Relaxed structures: YZnIn2

One point defect at a time was put into YZnIn2: In vacancy; Zn-on-In antisite; Y-on-In antisite. The perfect cell has 32 atoms. Its lattice was held, and the atoms relaxed.

YZnIn2 (P4/mmm), relaxed in PBEsol:
{"group": "P4/mmm", "cell": {"a": 4.42, "c": 4.438}, "sites": [["In", "2e", 0, 0.5, 0.5], ["Y", "1a", 0, 0, 0], ["Zn", "1c", 0.5, 0.5, 0]]}

YZnIn2 (P4/mmm), relaxed in r2SCAN+D3(BJ):
{"group": "P4/mmm", "cell": {"a": 4.435, "c": 4.457}, "sites": [["In", "2e", 0, 0.5, 0.5], ["Y", "1a", 0, 0, 0], ["Zn", "1c", 0.5, 0.5, 0]]}

A neutral In vacancy in YZnIn2 (P4/mmm), 32-atom cell, relaxed in r2SCAN:
{"group": "Fmmm", "cell": {"a": 8.974, "b": 17.862, "c": 17.862}, "sites": [["In", "4b", 0, 0, 0.5], ["In", "8c", 0, 0.25, 0.25], ["In", "8h", 0, 0.2425, 0.5], ["In", "8i", 0, 0, 0.2468], ["In", "16m", 0, 0.1231, 0.1138], ["In", "16m", 0, 0.1241, 0.372], ["Y", "16j", 0.25, 0.25, 0.125], ["Y", "16n", 0.2495, 0, 0.1235], ["Zn", "16k", 0.25, 0.125, 0.25], ["Zn", "16o", 0.2487, 0.1258, 0.5]]}

A neutral In vacancy in YZnIn2 (P4/mmm), 32-atom cell, relaxed in PBEsol:
{"group": "Fmmm", "cell": {"a": 8.877, "b": 17.68, "c": 17.68}, "sites": [["In", "4a", 0, 0, 0], ["In", "8c", 0, 0.25, 0.25], ["In", "8h", 0, 0.2429, 0], ["In", "8i", 0, 0, 0.253], ["In", "16m", 0, 0.123, 0.386], ["In", "16m", 0, 0.124, 0.1278], ["Y", "16j", 0.25, 0.25, 0.125], ["Y", "16n", 0.2492, 0, 0.3767], ["Zn", "16k", 0.25, 0.1248, 0.25], ["Zn", "16o", 0.2484, 0.1258, 0]]}

A neutral Zn-on-In antisite in YZnIn2 (P4/mmm), 32-atom cell, relaxed in r2SCAN:
{"group": "Fmmm", "cell": {"a": 8.974, "b": 17.862, "c": 17.862}, "sites": [["In", "4b", 0, 0, 0.5], ["In", "8c", 0, 0.25, 0.25], ["In", "8h", 0, 0.2463, 0.5], ["In", "8i", 0, 0, 0.2491], ["In", "16m", 0, 0.1234, 0.1199], ["In", "16m", 0, 0.1245, 0.3742], ["Y", "16j", 0.25, 0.25, 0.125], ["Y", "16n", 0.2489, 0, 0.124], ["Zn", "4a", 0, 0, 0], ["Zn", "16k", 0.25, 0.1246, 0.25], ["Zn", "16o", 0.2433, 0.1231, 0]]}

A neutral Zn-on-In antisite in YZnIn2 (P4/mmm), 32-atom cell, relaxed in PBEsol:
{"group": "Fmmm", "cell": {"a": 8.877, "b": 17.68, "c": 17.68}, "sites": [["In", "4a", 0, 0, 0], ["In", "8c", 0, 0.25, 0.25], ["In", "8h", 0, 0.2464, 0], ["In", "8i", 0, 0, 0.2509], ["In", "16m", 0, 0.1234, 0.3801], ["In", "16m", 0, 0.1245, 0.1258], ["Y", "16j", 0.25, 0.25, 0.125], ["Y", "16n", 0.2489, 0, 0.376], ["Zn", "4b", 0, 0, 0.5], ["Zn", "16k", 0.25, 0.1247, 0.25], ["Zn", "16o", 0.244, 0.1231, 0.5]]}

A neutral Y-on-In antisite in YZnIn2 (P4/mmm), 32-atom cell, relaxed in r2SCAN:
{"group": "Fmm2", "cell": {"a": 8.974, "b": 17.862, "c": 17.862}, "sites": [["In", "4a", 0, 0, 0.1361], ["In", "4a", 0, 0, 0.6304], ["In", "4a", 0, 0, 0.8752], ["In", "8c", 0, 0.1131, 0.4972], ["In", "8c", 0, 0.1176, 0.0038], ["In", "8c", 0, 0.13, 0.7491], ["In", "8c", 0, 0.1436, 0.2508], ["In", "8c", 0, 0.2476, 0.6181], ["In", "8c", 0, 0.2487, 0.3862], ["Y", "4a", 0, 0, 0.3456], ["Y", "16e", 0.2422, 0.1293, 0.8758], ["Y", "16e", 0.2486, 0.1239, 0.1263], ["Zn", "8b", 0.25, 0.25, 0.0032], ["Zn", "8b", 0.25, 0.25, 0.249], ["Zn", "8d", 0.2256, 0, 0.7498], ["Zn", "8d", 0.2413, 0, 0.4945]]}

A neutral Y-on-In antisite in YZnIn2 (P4/mmm), 32-atom cell, relaxed in PBEsol:
{"group": "Fmm2", "cell": {"a": 8.877, "b": 17.68, "c": 17.68}, "sites": [["In", "4a", 0, 0, 0.3617], ["In", "4a", 0, 0, 0.6256], ["In", "4a", 0, 0, 0.869], ["In", "8c", 0, 0.1127, 0.0022], ["In", "8c", 0, 0.1165, 0.4957], ["In", "8c", 0, 0.131, 0.7502], ["In", "8c", 0, 0.1438, 0.2487], ["In", "8c", 0, 0.2477, 0.8823], ["In", "8c", 0, 0.2492, 0.1128], ["Y", "4a", 0, 0, 0.1541], ["Y", "16e", 0.2432, 0.1289, 0.6238], ["Y", "16e", 0.2486, 0.124, 0.3731], ["Zn", "8b", 0.25, 0.25, 0.2502], ["Zn", "8b", 0.25, 0.25, 0.4965], ["Zn", "8d", 0.2261, 0, 0.7501], ["Zn", "8d", 0.2427, 0, 0.0043]]}

A neutral Y-on-In antisite in YZnIn2 (P4/mmm), 32-atom cell, relaxed in r2SCAN+D3(BJ):
{"group": "Fmm2", "cell": {"a": 8.915, "b": 17.74, "c": 17.74}, "sites": [["In", "4a", 0, 0, 0.3632], ["In", "4a", 0, 0, 0.6245], ["In", "4a", 0, 0, 0.8692], ["In", "8c", 0, 0.1134, 0.0021], ["In", "8c", 0, 0.1175, 0.4957], ["In", "8c", 0, 0.1301, 0.7503], ["In", "8c", 0, 0.1435, 0.2488], ["In", "8c", 0, 0.2476, 0.8814], ["In", "8c", 0, 0.2489, 0.1135], ["Y", "4a", 0, 0, 0.1537], ["Y", "16e", 0.2427, 0.129, 0.6237], ["Y", "16e", 0.2485, 0.124, 0.3732], ["Zn", "8b", 0.25, 0.25, 0.2504], ["Zn", "8b", 0.25, 0.25, 0.4964], ["Zn", "8d", 0.2258, 0, 0.7499], ["Zn", "8d", 0.2418, 0, 0.0045]]}
